Crystal record: Sc4InN5 (I4/mmm)

The starting structure is that of ScN (Fm-3m), with 1/5 of the Sc replaced by In in one ordered arrangement.

VASP relaxed the cell in PBEsol, with PBE PAW potentials (N, Sc_sv, In_d), a 520 eV cutoff, Gaussian smearing of 0.02 eV. A copy was also relaxed with the machine-learned potential PET-OMat-S+D3(BJ).

Computing times, on virtual CPUs of a shared server
Method | k-points | One run
PBEsol (VASP) | 8×8×8 | 3.3 min on 2 CPUs
PET-OMat-S+D3(BJ) | n/a | under 1 s on 1 CPU
One run is the wall time to compute the 10-atom cell from scratch, at fixed geometry with those k-points, plus any analysis of its bands, orbitals and charges, which differs between methods.

data_Sc4InN5
_symmetry_space_group_name_H-M 'I4/mmm'
_symmetry_Int_Tables_number 139
_cell_length_a 3.185
_cell_length_b 3.185
_cell_length_c 22.657
_cell_angle_alpha 90
_cell_angle_beta 90
_cell_angle_gamma 90
loop_
_atom_site_label
_atom_site_fract_x
_atom_site_fract_y
_atom_site_fract_z
N1 0 0 0.2994
N2 0 0 0.104
N3 0 0 0.5
Sc1 0 0 0.2009
Sc2 0 0 0.398
In1 0 0 0

Sc has 6 N at 2.20 to 2.31 Å; In has 6 N at 2.25 to 2.36 Å.

Method | Band gap (eV) | Formation energy (eV/atom) | Volume per atom (Å³) | Bulk modulus (GPa)
PBEsol | 0.11 | −1.618 | 11.49 | n/a
PET-OMat-S+D3(BJ) | n/a | −1.661 | 11.54 | 196

The PBEsol gap is so narrow that the bands may be crossed or inverted.

At 0 K, PET-OMat-S+D3(BJ) finds no imaginary vibration in a supercell of 40 atoms.